Relaxed structures: SrTa4O11

In SrTa4O11, one Ta atom in 8 (site 1 of 2) was replaced by Sc, Sb or Au. All runs used one cell of 32 atoms, in which the atoms and the lattice relaxed.

SrTa4O11 (P6322), relaxed in optPBE-vdW (VASP):
{"group": "P6_322", "cell": {"a": 6.326, "c": 12.475}, "sites": [["O", "4f", "1/3", "2/3", 0.0342], ["O", "6g", 0, 0.2451, 0], ["O", "12i", 0.0626, 0.4318, 0.6546], ["Sr", "2c", "1/3", "2/3", 0.25], ["Ta", "2d", "1/3", "2/3", 0.75], ["Ta", "6g", 0, 0.3562, 0.5]]}

Sc substituting for Ta (site 1 of 2) in SrTa4O11 (P6322), 1 in 8, spin-polarized, relaxed in r2SCAN (our DFT code):
{"group": "P312", "cell": {"a": 6.306, "c": 12.461}, "sites": [["O", "2h", "1/3", "2/3", 0.2145], ["O", "2i", "2/3", "1/3", 0.2765], ["O", "6l", 0.0474, 0.4286, 0.3978], ["O", "6l", 0.241, 0.0001, 0.7534], ["O", "6l", 0.4391, 0.062, 0.0949], ["Sc", "1d", "1/3", "2/3", 0.5], ["Sr", "1c", "1/3", "2/3", 0], ["Sr", "1f", "2/3", "1/3", 0.5], ["Ta", "1e", "2/3", "1/3", 0], ["Ta", "6l", 0.0028, 0.3556, 0.2493]]}

Sc substituting for Ta (site 1 of 2) in SrTa4O11 (P6322), 1 in 8, spin-polarized, relaxed in PBEsol (our DFT code):
{"group": "P312", "cell": {"a": 6.279, "c": 12.452}, "sites": [["O", "2h", "1/3", "2/3", 0.2139], ["O", "2i", "2/3", "1/3", 0.2775], ["O", "6l", 0.0476, 0.4285, 0.3988], ["O", "6l", 0.2429, 0.0002, 0.7531], ["O", "6l", 0.4391, 0.061, 0.0949], ["Sc", "1d", "1/3", "2/3", 0.5], ["Sr", "1c", "1/3", "2/3", 0], ["Sr", "1f", "2/3", "1/3", 0.5], ["Ta", "1e", "2/3", "1/3", 0], ["Ta", "6l", 0.0024, 0.3583, 0.25]]}

Sc substituting for Ta (site 1 of 2) in SrTa4O11 (P6322), 1 in 8, spin-polarized, relaxed in optPBE-vdW (VASP):
{"group": "P312", "cell": {"a": 6.364, "c": 12.582}, "sites": [["O", "2h", "1/3", "2/3", 0.2145], ["O", "2i", "2/3", "1/3", 0.2768], ["O", "6l", 0.0481, 0.4241, 0.3989], ["O", "6l", 0.2423, 0.0001, 0.7534], ["O", "6l", 0.4351, 0.0623, 0.0943], ["Sc", "1d", "1/3", "2/3", 0.5], ["Sr", "1c", "1/3", "2/3", 0], ["Sr", "1f", "2/3", "1/3", 0.5], ["Ta", "1e", "2/3", "1/3", 0], ["Ta", "6l", 0.0023, 0.3556, 0.2498]]}

Sc substituting for Ta (site 1 of 2) in SrTa4O11 (P6322), 1 in 8, spin-polarized, relaxed in r2SCAN+rVV10 (our DFT code):
{"group": "P312", "cell": {"a": 6.282, "c": 12.449}, "sites": [["O", "2h", "1/3", "2/3", 0.214], ["O", "2i", "2/3", "1/3", 0.2773], ["O", "6l", 0.0476, 0.4266, 0.3984], ["O", "6l", 0.2429, 0.0001, 0.7534], ["O", "6l", 0.4371, 0.0617, 0.0946], ["Sc", "1d", "1/3", "2/3", 0.5], ["Sr", "1c", "1/3", "2/3", 0], ["Sr", "1f", "2/3", "1/3", 0.5], ["Ta", "1e", "2/3", "1/3", 0], ["Ta", "6l", 0.0025, 0.357, 0.2494]]}

Sb substituting for Ta (site 1 of 2) in SrTa4O11 (P6322), 1 in 8, relaxed in r2SCAN (our DFT code):
{"group": "P312", "cell": {"a": 6.265, "c": 12.31}, "sites": [["O", "2h", "1/3", "2/3", 0.2176], ["O", "2i", "2/3", "1/3", 0.2864], ["O", "6l", 0.0625, 0.4281, 0.406], ["O", "6l", 0.2449, 0.0005, 0.7507], ["O", "6l", 0.4351, 0.062, 0.0962], ["Sb", "1d", "1/3", "2/3", 0.5], ["Sr", "1c", "1/3", "2/3", 0], ["Sr", "1f", "2/3", "1/3", 0.5], ["Ta", "1e", "2/3", "1/3", 0], ["Ta", "6l", 0.0004, 0.3561, 0.2508]]}

Sb substituting for Ta (site 1 of 2) in SrTa4O11 (P6322), 1 in 8, relaxed in PBEsol (our DFT code):
{"group": "P312", "cell": {"a": 6.245, "c": 12.326}, "sites": [["O", "2h", "1/3", "2/3", 0.2169], ["O", "2i", "2/3", "1/3", 0.287], ["O", "6l", 0.0603, 0.4271, 0.4058], ["O", "6l", 0.2464, 0.0005, 0.7511], ["O", "6l", 0.4354, 0.0612, 0.096], ["Sb", "1d", "1/3", "2/3", 0.5], ["Sr", "1c", "1/3", "2/3", 0], ["Sr", "1f", "2/3", "1/3", 0.5], ["Ta", "1e", "2/3", "1/3", 0], ["Ta", "6l", 0.0003, 0.3583, 0.2505]]}

Sb substituting for Ta (site 1 of 2) in SrTa4O11 (P6322), 1 in 8, relaxed in optPBE-vdW (VASP):
{"group": "P312", "cell": {"a": 6.331, "c": 12.438}, "sites": [["O", "2h", "1/3", "2/3", 0.2179], ["O", "2i", "2/3", "1/3", 0.2857], ["O", "6l", 0.0605, 0.4248, 0.4061], ["O", "6l", 0.2448, 0.0004, 0.751], ["O", "6l", 0.4328, 0.062, 0.0957], ["Sb", "1d", "1/3", "2/3", 0.5], ["Sr", "1c", "1/3", "2/3", 0], ["Sr", "1f", "2/3", "1/3", 0.5], ["Ta", "1e", "2/3", "1/3", 0], ["Ta", "6l", 0.0003, 0.3554, 0.2505]]}

Sb substituting for Ta (site 1 of 2) in SrTa4O11 (P6322), 1 in 8, relaxed in r2SCAN+rVV10 (our DFT code):
{"group": "P312", "cell": {"a": 6.246, "c": 12.294}, "sites": [["O", "2h", "1/3", "2/3", 0.2171], ["O", "2i", "2/3", "1/3", 0.2869], ["O", "6l", 0.0623, 0.4269, 0.4062], ["O", "6l", 0.2462, 0.0005, 0.7507], ["O", "6l", 0.4338, 0.0616, 0.0959], ["Sb", "1d", "1/3", "2/3", 0.5], ["Sr", "1c", "1/3", "2/3", 0], ["Sr", "1f", "2/3", "1/3", 0.5], ["Ta", "1e", "2/3", "1/3", 0], ["Ta", "6l", 0.0004, 0.3571, 0.2508]]}

Au substituting for Ta (site 1 of 2) in SrTa4O11 (P6322), 1 in 8, relaxed in r2SCAN (our DFT code):
{"group": "P312", "cell": {"a": 6.252, "c": 12.322}, "sites": [["Au", "1d", "1/3", "2/3", 0.5], ["O", "2h", "1/3", "2/3", 0.2172], ["O", "2i", "2/3", "1/3", 0.2887], ["O", "6l", 0.0633, 0.4219, 0.4059], ["O", "6l", 0.2465, 0.0013, 0.752], ["O", "6l", 0.4349, 0.0615, 0.0961], ["Sr", "1c", "1/3", "2/3", 0], ["Sr", "1f", "2/3", "1/3", 0.5], ["Ta", "1e", "2/3", "1/3", 0], ["Ta", "6l", 0.0009, 0.3569, 0.2508]]}

Au substituting for Ta (site 1 of 2) in SrTa4O11 (P6322), 1 in 8, relaxed in PBEsol (our DFT code):
{"group": "P312", "cell": {"a": 6.23, "c": 12.324}, "sites": [["Au", "1d", "1/3", "2/3", 0.5], ["O", "2h", "1/3", "2/3", 0.2161], ["O", "2i", "2/3", "1/3", 0.2901], ["O", "6l", 0.0631, 0.4225, 0.406], ["O", "6l", 0.2483, 0.0015, 0.752], ["O", "6l", 0.4351, 0.0608, 0.096], ["Sr", "1c", "1/3", "2/3", 0], ["Sr", "1f", "2/3", "1/3", 0.5], ["Ta", "1e", "2/3", "1/3", 0], ["Ta", "6l", 0.0008, 0.3593, 0.2509]]}

Au substituting for Ta (site 1 of 2) in SrTa4O11 (P6322), 1 in 8, relaxed in optPBE-vdW (VASP):
{"group": "P312", "cell": {"a": 6.32, "c": 12.452}, "sites": [["Au", "1d", "1/3", "2/3", 0.5], ["O", "2h", "1/3", "2/3", 0.2175], ["O", "2i", "2/3", "1/3", 0.2876], ["O", "6l", 0.0602, 0.4186, 0.4059], ["O", "6l", 0.2463, 0.0013, 0.7522], ["O", "6l", 0.4328, 0.0616, 0.0956], ["Sr", "1c", "1/3", "2/3", 0], ["Sr", "1f", "2/3", "1/3", 0.5], ["Ta", "1e", "2/3", "1/3", 0], ["Ta", "6l", 0.0009, 0.3562, 0.2505]]}

Au substituting for Ta (site 1 of 2) in SrTa4O11 (P6322), 1 in 8, relaxed in r2SCAN+rVV10 (our DFT code):
{"group": "P312", "cell": {"a": 6.233, "c": 12.301}, "sites": [["Au", "1d", "1/3", "2/3", 0.5], ["O", "2h", "1/3", "2/3", 0.2168], ["O", "2i", "2/3", "1/3", 0.2893], ["O", "6l", 0.0632, 0.4208, 0.4063], ["O", "6l", 0.2478, 0.0014, 0.7519], ["O", "6l", 0.4336, 0.0612, 0.0959], ["Sr", "1c", "1/3", "2/3", 0], ["Sr", "1f", "2/3", "1/3", 0.5], ["Ta", "1e", "2/3", "1/3", 0], ["Ta", "6l", 0.0007, 0.3579, 0.2509]]}
